Relaxed structures: HfNb5N6

In HfNb5N6, a fraction x of the Nb atoms was replaced by Ta. Every composition used one cell of 12 atoms with 5 of these sites, and the atoms and the lattice relaxed.

HfTa5N6 (C2/m), relaxed in PBE:
{"group": "C2/m", "cell": {"a": 16.226, "b": 3.105, "c": 5.514, "beta": 108.54}, "sites": [["Hf", "2a", 0, 0, 0], ["N", "4i", 0.0808, 0, 0.3971], ["N", "4i", 0.0889, 0.5, 0.9233], ["N", "4i", 0.2417, 0, 0.217], ["Ta", "2d", 0, 0.5, 0.5], ["Ta", "4i", 0.1633, 0, 0.7968], ["Ta", "4i", 0.1726, 0.5, 0.358]]}
